Relaxed structures: AuAgIn

The outermost plane of Au on both faces of a (001) film of AuAgIn was replaced by Ni, Cu or Sn. The film has 6 atoms in its cell. They relaxed, at the in-plane lattice that an earlier step gave it.

A (001) film of AuAgIn, about 9 Å thick, relaxed in PBEsol (VASP):
6
Lattice="3.5696 0 0 0 3.5696 0 0 0 20.2311" pbc="T T F"
Au 0 1.785 6.664
In 1.785 0 7.77
Ag 0 1.785 9.552
Ag 1.785 0 10.679
In 0 1.785 12.461
Au 1.785 0 13.568

A (001) film of AuAgIn, about 9 Å thick, with Ni for the outermost Au, relaxed in PBEsol (VASP):
6
Lattice="3.5696 0 0 0 3.5696 0 0 0 19.8937" pbc="T T F"
Ni 0 1.785 6.867
In 1.785 0 7.426
Ag 0 1.785 9.395
Ag 1.785 0 10.499
In 0 1.785 12.468
Ni 1.785 0 13.027

A (001) film of AuAgIn, about 9 Å thick, with Cu for the outermost Au, relaxed in PBEsol (VASP):
6
Lattice="3.5696 0 0 0 3.5696 0 0 0 19.8937" pbc="T T F"
Cu 0 1.785 6.739
In 1.785 0 7.541
Ag 0 1.785 9.376
Ag 1.785 0 10.517
In 0 1.785 12.353
Cu 1.785 0 13.155

A (001) film of AuAgIn, about 9 Å thick, with Sn for the outermost Au, relaxed in PBEsol (VASP):
6
Lattice="3.5696 0 0 0 3.5696 0 0 0 19.8937" pbc="T T F"
Sn 0 1.785 5.986
In 1.785 0 7.796
Ag 0 1.785 9.23
Ag 1.785 0 10.663
In 0 1.785 12.098
Sn 1.785 0 13.907
